Relaxed structures: GaAl2P3

In GaAl2P3, every P atom was replaced by As or Sb. Each began in the structure of GaAl2P3, and the atoms and the lattice relaxed within its symmetry.

GaAl2P3 (I-4m2), relaxed in mBEEF (VASP):
{"group": "I-4m2", "cell": {"a": 3.874, "c": 16.315}, "sites": [["Al", "4e", 0, 0, 0.1667], ["Ga", "2b", 0, 0, 0.5], ["P", "2c", 0, 0.5, 0.25], ["P", "4f", 0, 0.5, 0.5837]]}

GaAl2As3 (I-4m2), relaxed in mBEEF (VASP):
{"group": "I-4m2", "cell": {"a": 4.016, "c": 17.036}, "sites": [["Al", "4e", 0, 0, 0.1668], ["As", "2c", 0, 0.5, 0.25], ["As", "4f", 0, 0.5, 0.584], ["Ga", "2b", 0, 0, 0.5]]}

GaAl2Sb3 (I-4m2), relaxed in mBEEF (VASP):
{"group": "I-4m2", "cell": {"a": 4.374, "c": 18.409}, "sites": [["Al", "4e", 0, 0, 0.1663], ["Ga", "2b", 0, 0, 0.5], ["Sb", "2c", 0, 0.5, 0.25], ["Sb", "4f", 0, 0.5, 0.5829]]}

GaAl2As3 (I-4m2), held on the lattice of GaAl2P3, relaxed in r2SCAN (VASP):
{"group": "I-4m2", "cell": {"a": 3.867, "c": 16.373}, "sites": [["Al", "4e", 0, 0, 0.1666], ["As", "2c", 0, 0.5, 0.25], ["As", "4f", 0, 0.5, 0.5835], ["Ga", "2b", 0, 0, 0.5]]}

GaAl2As3 (I-4m2), held on the lattice of GaAl2P3, relaxed in mBEEF (VASP):
{"group": "I-4m2", "cell": {"a": 3.874, "c": 16.315}, "sites": [["Al", "4e", 0, 0, 0.1666], ["As", "2c", 0, 0.5, 0.25], ["As", "4f", 0, 0.5, 0.5836], ["Ga", "2b", 0, 0, 0.5]]}
